Relaxed structures: HfZrCl8

Biaxial strain was applied to HfZrCl8 in the (100) plane. Positive strain is tensile. Indices refer to the conventional cell of the ordered crystal (P2). The atoms and the rest of the lattice relaxed, so that the only stress is the imposed one.

HfZrCl8 (P2), -1% biaxial strain in the (100) plane, relaxed in PBE+D3(BJ) (GPAW):
{"group": "P2", "cell": {"a": 6.2, "b": 7.298, "c": 6.243, "beta": 107.94}, "sites": [["Cl", "2e", 0.2297, 0.8683, 0.7592], ["Cl", "2e", 0.2439, 0.3891, 0.7305], ["Cl", "2e", 0.2588, 0.6093, 0.2692], ["Cl", "2e", 0.27, 0.132, 0.2442], ["Hf", "1d", 0.5, 0.3352, 0.5], ["Zr", "1b", 0, 0.6673, 0.5]]}

HfZrCl8 (P2), +1% biaxial strain in the (100) plane, relaxed in PBE+D3(BJ) (GPAW):
{"group": "P2", "cell": {"a": 6.182, "b": 7.445, "c": 6.37, "beta": 109.29}, "sites": [["Cl", "2e", 0.2344, 0.8637, 0.7571], ["Cl", "2e", 0.2497, 0.3917, 0.728], ["Cl", "2e", 0.2529, 0.6067, 0.2717], ["Cl", "2e", 0.2649, 0.1368, 0.2464], ["Hf", "1d", 0.5, 0.3366, 0.5], ["Zr", "1b", 0, 0.6657, 0.5]]}

HfZrCl8 (P2), +2% biaxial strain in the (100) plane, relaxed in PBE+D3(BJ) (GPAW):
{"group": "P2", "cell": {"a": 6.172, "b": 7.519, "c": 6.433, "beta": 109.8}, "sites": [["Cl", "2e", 0.2363, 0.8613, 0.7556], ["Cl", "2e", 0.2507, 0.6054, 0.273], ["Cl", "2e", 0.2519, 0.393, 0.7266], ["Cl", "2e", 0.2628, 0.1392, 0.2479], ["Hf", "1d", 0.5, 0.3374, 0.5], ["Zr", "1b", 0, 0.6648, 0.5]]}

HfZrCl8 (P2), +2% biaxial strain in the (100) plane, other dimensions held, relaxed in PBE+D3(BJ) (GPAW):
{"group": "P2", "cell": {"a": 6.204, "b": 7.519, "c": 6.433, "beta": 109.07}, "sites": [["Cl", "2e", 0.2315, 0.8606, 0.7548], ["Cl", "2e", 0.2492, 0.3929, 0.7254], ["Cl", "2e", 0.2535, 0.6055, 0.2744], ["Cl", "2e", 0.2676, 0.1399, 0.2487], ["Hf", "1d", 0.5, 0.338, 0.5], ["Zr", "1b", 0, 0.6642, 0.5]]}
